Relaxed structures: InAlN2

The amount of O in InAlN2 was varied, by putting it in place of one N atom (site 1 of 4) in cells of 32, 16 and 8 atoms. In each cell the atoms and the lattice relaxed.

O substituting for N (site 1 of 4) in InAlN2 (Cm), 6.25% O, relaxed in PBEsol (VASP):
32
Lattice="0 6.6081 0 2.7167 -3.304 -5.118 -9.4332 -3.304 -5.182" pbc="T T T"
In -7.107 -4.956 -9.406
In -7.118 -1.652 -9.402
N -5.295 -4.956 -8.244
N -5.286 -1.652 -8.247
Al -5.222 -3.308 -7.272
Al -5.222 0.004 -7.272
Al -2.478 1.652 -6.892
Al -2.504 -1.652 -6.845
N -3.445 -3.304 -6.439
N -3.445 0 -6.439
N -6.788 -3.295 -6.152
N -6.788 -0.009 -6.152
N -0.734 -1.652 -6.116
N -0.717 1.652 -6.106
In -6.65 -1.652 -4.792
In -0.578 0.002 -4.754
In -6.709 1.652 -4.829
In -0.578 3.302 -4.754
In -3.732 -0.003 -4.268
In -3.732 3.307 -4.268
N -4.876 -1.652 -3.629
N 1.183 -0.003 -3.593
N 1.183 3.307 -3.593
O -4.94 1.652 -3.541
N -1.949 0.002 -3.081
N -1.949 3.302 -3.081
Al -1.863 1.652 -2.102
Al -1.862 4.956 -2.098
Al 0.86 0.004 -1.751
Al 0.86 3.3 -1.751
N -0.092 1.652 -1.273
N -0.082 4.956 -1.269

O substituting for N (site 1 of 4) in InAlN2 (Cm), 12.5% O, relaxed in PBEsol (VASP):
16
Lattice="6.0795 -1.6467 0.031 3.3607 1.6495 5.1833 -0.0007 -6.5895 -0.0023" pbc="T T T"
In 2.798 -4.948 0.401
In 2.738 -1.643 0.366
In 5.712 -6.607 0.906
In 5.692 -3.272 0.914
N 4.576 -4.946 1.561
O 4.474 -1.636 1.676
N 1.423 -4.943 2.071
N 1.421 -1.644 2.065
Al 7.574 -4.943 3.084
Al 7.579 -1.644 3.084
Al 4.236 -4.937 3.416
Al 4.209 -1.651 3.48
N 3.27 -3.292 3.877
N 3.277 -0.002 3.883
N 6.01 -4.931 4.206
N 5.997 -1.655 4.203

O substituting for N (site 1 of 4) in InAlN2 (Cm), 25% O, relaxed in PBEsol (VASP):
8
Lattice="0 3.2886 0 -2.7023 0 5.2553 6.0313 -1.6443 0.0268" pbc="T T T"
In 2.768 1.644 0.386
In -0.398 1.644 0.864
O 4.492 1.644 1.749
N 1.402 1.644 2.078
Al 1.48 0 3.09
Al 4.182 1.644 3.545
N 3.247 0 3.916
N -0.072 0 4.254
